Relaxed structures: InGaNAs

Biaxial strain was applied to InGaNAs in the (0001) plane. Positive strain is tensile. Indices refer to the conventional cell of the ordered crystal (R3m). The atoms and the rest of the lattice relaxed, so that the only stress is the imposed one.

InGaNAs (R3m), -1.2% biaxial strain in the (0001) plane, relaxed in PBE:
{"group": "R3m", "cell": {"a": 3.669, "c": 20.057}, "sites": [["As", "3a", 0, 0, 0.4888], ["Ga", "3a", 0, 0, 0.3615], ["In", "3a", 0, 0, 0.8953], ["N", "3a", 0, 0, 0.0045]]}

InGaNAs (R3m), +1.2% biaxial strain in the (0001) plane, relaxed in PBE:
{"group": "R3m", "cell": {"a": 3.758, "c": 19.648}, "sites": [["As", "3a", 0, 0, 0.5098], ["Ga", "3a", 0, 0, 0.638], ["In", "3a", 0, 0, 0.1065], ["N", "3a", 0, 0, 0.9956]]}

InGaNAs (R3m), +2.4% biaxial strain in the (0001) plane, relaxed in PBE:
{"group": "R3m", "cell": {"a": 3.802, "c": 19.49}, "sites": [["As", "3a", 0, 0, 0.4908], ["Ga", "3a", 0, 0, 0.3622], ["In", "3a", 0, 0, 0.8927], ["N", "3a", 0, 0, 0.0044]]}

InGaNAs (R3m), +2.4% biaxial strain in the (0001) plane, other dimensions held, relaxed in PBE:
{"group": "R3m", "cell": {"a": 3.802, "c": 19.838}, "sites": [["As", "3a", 0, 0, 0.4909], ["Ga", "3a", 0, 0, 0.3621], ["In", "3a", 0, 0, 0.8933], ["N", "3a", 0, 0, 0.0038]]}
